Crystal record: Cd4Hg3SeTe6 (R3m)

Cd4Hg3SeTe6 was modelled from Cd4Zn3SeTe6 (R3m; itself made from CdTe by substitution) by replacing Zn by Hg.

Method
Structure relaxed by PBE in the program Quantum ESPRESSO. Relaxed separately: the machine-learned potential PET-MAD-S 1.6.

Computing times, on virtual CPUs of a shared server
Method | k-points | One run
PBE (Quantum ESPRESSO) | 6×6×6 | 4.5 min on 16 CPUs
PET-MAD-S 1.6 | n/a | 1.1 s on 1 CPU
One run is the wall time to compute the 14-atom cell from scratch, at fixed geometry with those k-points, plus any analysis of its bands, orbitals and charges, which differs between methods.

Structure
data_Cd4Hg3SeTe6
_symmetry_space_group_name_H-M 'R3m'
_symmetry_Int_Tables_number 160
_cell_length_a 4.662
_cell_length_b 4.662
_cell_length_c 79.722
_cell_angle_alpha 90
_cell_angle_beta 90
_cell_angle_gamma 120
loop_
_atom_site_label
_atom_site_fract_x
_atom_site_fract_y
_atom_site_fract_z
Hg1 0 0 0.0007
Hg2 0 0 0.5705
Hg3 0 0 0.716
Se1 0 0 0.1068
Cd1 0 0 0.2856
Cd2 0 0 0.8555
Cd3 0 0 0.1406
Cd4 0 0 0.4312
Te1 0 0 0.9645
Te2 0 0 0.2497
Te3 0 0 0.5344
Te4 0 0 0.8195
Te5 0 0 0.3951
Te6 0 0 0.6799

Hg has 4 Te at 2.87 to 2.88 Å.

Properties
Property | PBE | PET-MAD-S 1.6
Formation energy (eV/atom) | −0.334 | −0.440
Volume per atom (Å³) | 35.73 | 34.43
Bulk modulus (GPa) | n/a | 39

It has no band gap in PBE.

Stability
At 0 K, PET-MAD-S 1.6 finds no imaginary vibration in a supercell of 56 atoms.